LiSbCr4O8 (Imm2)

LiSbCr4O8 was modelled from LiBiCr4O8 (F-43m; itself made from MgCr2O4 by substitution) by replacing Bi by Sb.

PBEsol: plane-wave DFT (Quantum ESPRESSO), gave the structure
HSE06: hybrid DFT (VASP), at the PBEsol geometry
r2SCAN: meta-GGA DFT (VASP), at the PBEsol geometry

Computing times, on virtual CPUs of a shared server
Method | k-points | One run
PBEsol (Quantum ESPRESSO) | 5×5×5 | 4.1 min on 16 CPUs
r2SCAN (VASP) | 5×5×5 | not given
HSE06 (VASP) | 3×3×3 | not given
One run is the wall time to compute the 14-atom cell from scratch, at fixed geometry with those k-points, plus any analysis of its bands, orbitals and charges, which differs between methods.

To within 0.02 Å, the relaxed crystal has the higher symmetry I-4m2. In a test of crystals so near a higher symmetry, about one in twenty had stopped over 1 meV per atom short of its minimum. The HSE06 k-mesh misses a band edge, which was reached by a step of 0.30 eV along the PBEsol bands. Bulk LiSbCr4O8 was computed with one antiparallel order, which can lower its symmetry. At its relaxed geometry under PBEsol, the parallel order ends about 70 meV per magnetic atom higher, and no other order was tried.

Property | Method and value
Band gap (eV) | PBEsol gives 0.89, HSE06 gives 2.48, r2SCAN gives 1.51
Formation energy (eV/atom) | PBEsol gives −1.858
Volume per atom (Å³) | PBEsol gives 10.83
Harmonic-mean electron mass (m_e) | PBEsol gives 0.827, r2SCAN gives 0.819

In PBEsol the gap is indirect; the valence edge is mainly Cr d and O p; the conduction edge is mainly Cr d and Sb p.

The machine-learned potential SevenNet-0 relaxes the crystal into a higher symmetry, or very nearly so.

data_LiSbCr4O8
_symmetry_space_group_name_H-M 'Imm2'
_symmetry_Int_Tables_number 44
_cell_length_a 6.049
_cell_length_b 6.05
_cell_length_c 8.286
_cell_angle_alpha 90
_cell_angle_beta 90
_cell_angle_gamma 90
loop_
_atom_site_label
_atom_site_fract_x
_atom_site_fract_y
_atom_site_fract_z
Li1 0 0.5 0.25
O1 0.2182 0 0.6174
O2 0.2917 0 0.1398
O3 0 0.2918 0.8602
O4 0 0.2182 0.3826
Cr1 0.2418 0 0.3805
Cr2 0 0.2418 0.6195
Sb1 0 0 0.9999